Ga3AlP3N (Pm)

This crystal was derived from Ga3AlP4 (Pm; itself made from GaP by substitution) by replacing 25% of the P by N in an ordered pattern.

How was it computed?
HSE06: hybrid DFT (our DFT code), gave the structure
r2SCAN: meta-GGA DFT (our DFT code), relaxed for itself

Computing times, on virtual CPUs of a shared Intel Xeon server
Method | k-points | One run
HSE06 (our DFT code) | 4×7×4 | 2.4 min on 2 CPUs
HSE06 (VASP) | 3×5×3 | not given
r2SCAN (our DFT code) | 4×7×4 | 93 s on 1 CPU
mBJ (VASP) | 4×7×4 | not given
TM (VASP) | 4×7×4 | not given
PBE0-1/3 (VASP) | 2×4×2 | not given
One run is the wall time to compute the 8-atom cell from scratch, at fixed geometry with those k-points, plus any analysis of its bands, orbitals and charges, which differs between methods. Semilocal runs correct the energies, forces and stresses of HSE06 (VASP) for a coarse k-mesh, and a single run's time leaves them out.

The formation energy's elemental references include orthorhombic P.

What does the calculation predict?
Band gap (eV): HSE06 gives 0.75, r2SCAN gives 0.44
Formation energy (eV/atom): HSE06 gives −0.482, r2SCAN gives −0.520
Volume per atom (Å³): HSE06 gives 17.60, r2SCAN gives 17.55

In HSE06 the gap is direct; the valence edge is mainly P p. PBE0-1/3 typically makes a semiconductor's gap 1.1 eV too wide. The hybrid PBE0-1/3 in the program VASP disagrees on the band gap, giving 1.99 eV. Local-orbital LDA in the program GPAW disagrees on the band gap, giving 0.00 eV.

What is known of its stability?
At 0 K, PBEsol in our DFT code finds no imaginary vibration at the zone centre. Its HSE06 energy of mixing from Ga3AlP4 and Ga3AlN4 in the Pm structure is +139 meV/atom.

Where are the atoms?
{"space_group": "Pm (No. 6)", "abc_angstrom": [6.037, 3.648, 6.393], "angles": [90, 90.54, 90], "sites": [["Al", "1a", 0.9758, 0, 0.7935], ["N", "1b", 0.8823, 0.5, 0.672], ["P", "1a", 0.375, 0, 0.8197], ["P", "1a", 0.8722, 0, 0.1627], ["P", "1b", 0.3706, 0.5, 0.3484], ["Ga", "1b", 0.5509, 0.5, 0.6695], ["Ga", "1a", 0.486, 0, 0.1644], ["Ga", "1b", 0.9833, 0.5, 0.3698]]}